Relaxed structures: CdO

In CdO, every Cd atom was replaced by Mg, Cu or Zn. Each began in the structure of CdO, and the atoms and the lattice relaxed within its symmetry.

CdO (Fm-3m), relaxed in LDA+U (VASP):
{"group": "Fm-3m", "cell": {"a": 4.656}, "sites": [["Cd", "4b", 0, 0, 0.5], ["O", "4a", 0, 0, 0]]}

MgO (Fm-3m), relaxed in LDA+U (VASP):
{"group": "Fm-3m", "cell": {"a": 4.161}, "sites": [["Mg", "4b", 0, 0, 0.5], ["O", "4a", 0, 0, 0]]}

CuO (Fm-3m), unstable to distortion according to a learned potential, relaxed in LDA+U (VASP):
{"group": "Fm-3m", "cell": {"a": 4.085}, "sites": [["Cu", "4b", 0, 0, 0.5], ["O", "4a", 0, 0, 0]]}

CuO (Fm-3m), unstable to distortion according to a learned potential, relaxed in LDA (SIESTA):
{"group": "Fm-3m", "cell": {"a": 4.131}, "sites": [["Cu", "4b", 0, 0, 0.5], ["O", "4a", 0, 0, 0]]}

ZnO (Fm-3m), relaxed in LDA+U (VASP):
{"group": "Fm-3m", "cell": {"a": 4.063}, "sites": [["O", "4b", 0, 0, 0.5], ["Zn", "4a", 0, 0, 0]]}
